Crystal record: VFe2Sn (Ama2)

VFe2Sn was derived from VMn2Sn (Ama2; itself made from Mn3Sn by substitution) by replacing Mn by Fe.

PBE: plane-wave DFT (VASP), gave the structure
MACE-MPA-0: machine-learned potential, relaxed for itself

Computing times, on virtual CPUs of a shared server
Method | k-points | One run
PBE (VASP) | 8×7×7 | 3.8 min on 4 CPUs
MACE-MPA-0 | n/a | under 1 s on 1 CPU
One run is the wall time to compute the 8-atom cell from scratch, at fixed geometry with those k-points, plus any analysis of its bands, orbitals and charges, which differs between methods.

The density of states is a broadened average over interpolated bands, and can be 20% or more from the value at the Fermi level itself. Bulk VFe2Sn was computed with parallel spins. At its relaxed geometry under PBE, one antiparallel start ends about 130 meV per magnetic atom higher, and no other order was tried.

The crystal is orthorhombic (Ama2). Its primitive cell in JSON:
{"lattice_angstrom": [[4.2928, 0.0, 0.0], [0.0, 4.8175, 2.8063], [0.0, -4.8175, 2.8063]], "species": ["V", "V", "Fe", "Fe", "Fe", "Fe", "Sn", "Sn"], "fractional": [[0.75, 0.2872, 0.1352], [0.25, 0.1352, 0.2872], [0.75, 0.8459, 0.1559], [0.75, 0.8588, 0.7114], [0.25, 0.7114, 0.8588], [0.25, 0.1559, 0.8459], [0.25, 0.6653, 0.3403], [0.75, 0.3403, 0.6653]]}

Property | Method and value
Formation energy (eV/atom) | PBE gives 0.034, MACE-MPA-0 gives 0.037
Spin moment per atom (μB) | PBE gives 0.96
Volume per atom (Å³) | PBE gives 14.51, MACE-MPA-0 gives 14.34
Density of states at E_F (states/eV per atom) | PBE gives 0.79

It has no band gap in PBE, and the states at the Fermi level are mainly Fe d and V d.

At 0 K, MACE-MPA-0 finds it unstable against strain. In PBE it is unstable against its elements.